Relaxed structures: PdCuZnAl

Films of PdCuZnAl with (110) faces were cut to different thicknesses. Each has the bulk's composition, and bare surfaces. The in-plane lattice was held at the bulk's, and all atoms relaxed.

PdCuZnAl (P4mm), relaxed in r2SCAN+D3(BJ):
{"group": "P4mm", "cell": {"a": 3.011, "c": 5.792}, "sites": [["Al", "1b", 0.5, 0.5, 0.7567], ["Cu", "1a", 0, 0, 0.5111], ["Pd", "1a", 0, 0, 0.0031], ["Zn", "1b", 0.5, 0.5, 0.276]]}

The (110) surface of PdCuZnAl (P4mm), 6.4 Å film, relaxed in r2SCAN:
12
Lattice="5.785 0 0 0 4.3053 0 0 0 17.2968" pbc="T T F"
Al 1.404 0 6.449
Zn 4.192 0 6.426
Cu 2.819 2.153 6.534
Pd 5.776 2.153 6.592
Cu 2.827 0 8.648
Pd 5.765 0 8.648
Al 1.411 2.153 8.648
Zn 4.186 2.153 8.648
Pd 5.776 2.153 10.705
Al 1.404 0 10.847
Cu 2.819 2.153 10.762
Zn 4.192 0 10.87

The (110) surface of PdCuZnAl (P4mm), 6.4 Å film, relaxed in PBEsol:
12
Lattice="5.7526 0 0 0 4.2958 0 0 0 17.2968" pbc="T T F"
Al 1.391 0 6.439
Zn 4.172 0 6.43
Cu 2.807 2.148 6.526
Pd 5.739 2.148 6.605
Cu 2.815 0 8.648
Pd 5.733 0 8.648
Al 1.409 2.148 8.648
Zn 4.157 2.148 8.648
Pd 5.739 2.148 10.692
Cu 2.807 2.148 10.771
Al 1.391 0 10.858
Zn 4.172 0 10.867

The (110) surface of PdCuZnAl (P4mm), 6.4 Å film, relaxed in r2SCAN+D3(BJ):
12
Lattice="5.7918 0 0 0 4.2587 0 0 0 17.2968" pbc="T T F"
Al 1.406 0 6.447
Zn 4.198 0 6.428
Cu 2.823 2.129 6.544
Pd 5.782 2.129 6.596
Cu 2.828 0 8.648
Pd 5.771 0 8.648
Al 1.415 2.129 8.648
Zn 4.19 2.129 8.648
Pd 5.782 2.129 10.701
Al 1.406 0 10.85
Cu 2.823 2.129 10.752
Zn 4.198 0 10.869

The (110) surface of PdCuZnAl (P4mm), 8.6 Å film, relaxed in r2SCAN:
16
Lattice="5.785 0 0 0 4.3053 0 0 0 19.4453" pbc="T T F"
Al 1.414 0 6.49
Zn 4.184 0 6.488
Pd 0.001 2.153 6.509
Cu 2.814 2.153 6.471
Al 1.387 2.153 8.567
Zn 4.202 2.153 8.551
Pd 5.768 0 8.713
Cu 2.826 0 8.792
Cu 2.826 2.153 10.653
Pd 5.768 2.153 10.733
Al 1.387 0 10.878
Zn 4.202 0 10.894
Pd 0.001 0 12.936
Cu 2.814 0 12.974
Al 1.414 2.153 12.955
Zn 4.184 2.153 12.958

The (110) surface of PdCuZnAl (P4mm), 8.6 Å film, relaxed in PBEsol:
16
Lattice="5.7526 0 0 0 4.2958 0 0 0 19.4453" pbc="T T F"
Al 1.398 0 6.476
Zn 4.164 0 6.49
Cu 2.801 2.148 6.478
Pd 5.748 2.148 6.525
Al 1.382 2.148 8.577
Zn 4.178 2.148 8.562
Pd 5.735 0 8.713
Cu 2.817 0 8.781
Cu 2.817 2.148 10.664
Pd 5.735 2.148 10.732
Al 1.382 0 10.868
Zn 4.178 0 10.883
Pd 5.748 0 12.92
Cu 2.801 0 12.968
Al 1.398 2.148 12.969
Zn 4.164 2.148 12.955

The (110) surface of PdCuZnAl (P4mm), 8.6 Å film, relaxed in r2SCAN+D3(BJ):
16
Lattice="5.7918 0 0 0 4.2587 0 0 0 19.4453" pbc="T T F"
Al 1.417 0 6.496
Zn 4.189 0 6.5
Pd 0 2.129 6.522
Cu 2.818 2.129 6.488
Al 1.391 2.129 8.574
Zn 4.206 2.129 8.559
Pd 5.772 0 8.717
Cu 2.829 0 8.795
Cu 2.829 2.129 10.65
Pd 5.772 2.129 10.728
Al 1.391 0 10.871
Zn 4.206 0 10.886
Pd 0 0 12.923
Al 1.417 2.129 12.949
Zn 4.189 2.129 12.945
Cu 2.818 0 12.958

The (110) surface of PdCuZnAl (P4mm), 10.7 Å film, relaxed in r2SCAN:
20
Lattice="5.785 0 0 0 4.3053 0 0 0 21.5937" pbc="T T F"
Al 1.423 0 6.455
Zn 4.181 0 6.467
Cu 2.816 2.153 6.554
Pd 5.782 2.153 6.574
Pd 5.769 0 8.645
Al 1.403 2.153 8.641
Zn 4.192 2.153 8.637
Cu 2.821 0 8.694
Al 1.388 0 10.797
Zn 4.201 0 10.797
Cu 2.827 2.153 10.797
Pd 5.763 2.153 10.797
Cu 2.821 0 12.9
Pd 5.769 0 12.949
Al 1.403 2.153 12.953
Zn 4.192 2.153 12.956
Cu 2.816 2.153 15.04
Pd 5.782 2.153 15.02
Al 1.423 0 15.139
Zn 4.181 0 15.127

The (110) surface of PdCuZnAl (P4mm), 10.7 Å film, relaxed in PBEsol:
20
Lattice="5.7526 0 0 0 4.2958 0 0 0 21.5937" pbc="T T F"
Al 1.4 0 6.44
Zn 4.166 0 6.456
Cu 2.805 2.148 6.559
Pd 5.74 2.148 6.593
Al 1.396 2.148 8.648
Zn 4.168 2.148 8.649
Cu 2.811 0 8.679
Pd 5.736 0 8.65
Al 1.386 0 10.797
Zn 4.175 0 10.797
Cu 2.818 2.148 10.797
Pd 5.731 2.148 10.797
Cu 2.811 0 12.915
Pd 5.736 0 12.944
Al 1.396 2.148 12.946
Zn 4.168 2.148 12.945
Cu 2.805 2.148 15.035
Pd 5.74 2.148 15.001
Zn 4.166 0 15.137
Al 1.4 0 15.154

The (110) surface of PdCuZnAl (P4mm), 10.7 Å film, relaxed in r2SCAN+D3(BJ):
20
Lattice="5.7918 0 0 0 4.2587 0 0 0 21.5937" pbc="T T F"
Al 1.425 0 6.472
Zn 4.187 0 6.484
Cu 2.82 2.129 6.581
Pd 5.786 2.129 6.594
Cu 2.823 0 8.703
Pd 5.774 0 8.665
Al 1.408 2.129 8.653
Zn 4.196 2.129 8.653
Al 1.397 0 10.797
Zn 4.201 0 10.797
Cu 2.83 2.129 10.797
Pd 5.771 2.129 10.797
Cu 2.823 0 12.89
Pd 5.774 0 12.929
Al 1.408 2.129 12.941
Zn 4.196 2.129 12.94
Cu 2.82 2.129 15.013
Pd 5.786 2.129 15
Al 1.425 0 15.122
Zn 4.187 0 15.11

The (110) surface of PdCuZnAl (P4mm), 12.9 Å film, relaxed in r2SCAN:
24
Lattice="5.785 0 0 0 4.3053 0 0 0 23.7421" pbc="T T F"
Al 1.42 0 6.463
Zn 4.181 0 6.466
Cu 2.817 2.153 6.519
Pd 5.783 2.153 6.55
Al 1.402 2.153 8.609
Zn 4.194 2.153 8.604
Cu 2.825 0 8.74
Pd 5.77 0 8.655
Pd 5.767 2.153 10.748
Al 1.383 0 10.834
Zn 4.204 0 10.841
Cu 2.827 2.153 10.751
Al 1.383 2.153 12.908
Zn 4.204 2.153 12.901
Cu 2.827 0 12.992
Pd 5.767 0 12.994
Cu 2.825 2.153 15.002
Al 1.402 0 15.134
Zn 4.194 0 15.138
Pd 5.77 2.153 15.087
Cu 2.817 0 17.223
Pd 5.783 0 17.192
Al 1.42 2.153 17.28
Zn 4.181 2.153 17.276

The (110) surface of PdCuZnAl (P4mm), 12.9 Å film, relaxed in PBEsol:
24
Lattice="5.7526 0 0 0 4.2958 0 0 0 23.7421" pbc="T T F"
Al 1.401 0 6.452
Zn 4.163 0 6.465
Cu 2.805 2.148 6.522
Pd 5.743 2.148 6.57
Al 1.397 2.148 8.618
Zn 4.168 2.148 8.615
Cu 2.815 0 8.736
Pd 5.736 0 8.66
Pd 5.733 2.148 10.75
Al 1.375 0 10.833
Zn 4.183 0 10.84
Cu 2.816 2.148 10.758
Al 1.375 2.148 12.909
Zn 4.183 2.148 12.902
Cu 2.816 0 12.984
Pd 5.733 0 12.992
Cu 2.815 2.148 15.006
Al 1.397 0 15.124
Zn 4.168 0 15.127
Pd 5.736 2.148 15.082
Cu 2.805 0 17.22
Pd 5.743 0 17.172
Al 1.401 2.148 17.29
Zn 4.163 2.148 17.277

The (110) surface of PdCuZnAl (P4mm), 12.9 Å film, relaxed in r2SCAN+D3(BJ):
24
Lattice="5.7918 0 0 0 4.2587 0 0 0 23.7421" pbc="T T F"
Al 1.421 0 6.485
Zn 4.188 0 6.493
Cu 2.821 2.129 6.563
Pd 5.787 2.129 6.586
Al 1.406 2.129 8.64
Zn 4.198 2.129 8.639
Cu 2.827 0 8.747
Pd 5.775 0 8.679
Al 1.393 0 10.834
Zn 4.204 0 10.84
Cu 2.829 2.129 10.77
Pd 5.773 2.129 10.768
Al 1.393 2.129 12.908
Zn 4.204 2.129 12.902
Cu 2.829 0 12.972
Pd 5.773 0 12.974
Cu 2.827 2.129 14.995
Al 1.406 0 15.102
Zn 4.198 0 15.103
Pd 5.775 2.129 15.063
Cu 2.821 0 17.179
Pd 5.787 0 17.156
Zn 4.188 2.129 17.249
Al 1.421 2.129 17.257
